Relaxed structures: WB2

Biaxial strain was applied to WB2 in the (10-10) plane. Positive strain is tensile. The atoms and the rest of the lattice relaxed, so that the only stress is the imposed one.

WB2 (P63/mmc), -1% biaxial strain in the (10-10) plane, relaxed in PBE (VASP):
{"group": "Cmcm", "cell": {"a": 2.989, "b": 5.258, "c": 13.924}, "sites": [["B", "4c", 0, 0.0011, 0.75], ["B", "4c", 0, 0.3319, 0.25], ["B", "8f", 0, 0.3341, 0.0232], ["W", "8f", 0, 0.3341, 0.6354]]}

WB2 (P63/mmc), -0.5% biaxial strain in the (10-10) plane, relaxed in PBE (VASP):
{"group": "Cmcm", "cell": {"a": 3.004, "b": 5.243, "c": 13.994}, "sites": [["B", "4c", 0, 0.0005, 0.75], ["B", "4c", 0, 0.3326, 0.25], ["B", "8f", 0, 0.3337, 0.023], ["W", "8f", 0, 0.3337, 0.6353]]}

WB2 (P63/mmc), +0.5% biaxial strain in the (10-10) plane, relaxed in PBE (VASP):
{"group": "Cmcm", "cell": {"a": 3.034, "b": 5.215, "c": 14.135}, "sites": [["B", "4c", 0, 0.0005, 0.25], ["B", "4c", 0, 0.3341, 0.25], ["B", "8f", 0, 0.333, 0.0227], ["W", "8f", 0, 0.333, 0.635]]}

WB2 (P63/mmc), +1% biaxial strain in the (10-10) plane, relaxed in PBE (VASP):
{"group": "Cmcm", "cell": {"a": 3.049, "b": 5.201, "c": 14.205}, "sites": [["B", "4c", 0, 0.001, 0.25], ["B", "4c", 0, 0.3348, 0.25], ["B", "8f", 0, 0.3326, 0.0226], ["W", "8f", 0, 0.3326, 0.6348]]}

WB2 (P63/mmc), +1% biaxial strain in the (10-10) plane, other dimensions held, relaxed in PBE (VASP):
{"group": "Cmcm", "cell": {"a": 3.049, "b": 5.229, "c": 14.205}, "sites": [["B", "4c", 0, 0.0007, 0.25], ["B", "4c", 0, 0.3343, 0.25], ["B", "8f", 0, 0.3329, 0.0226], ["W", "8f", 0, 0.3329, 0.6349]]}
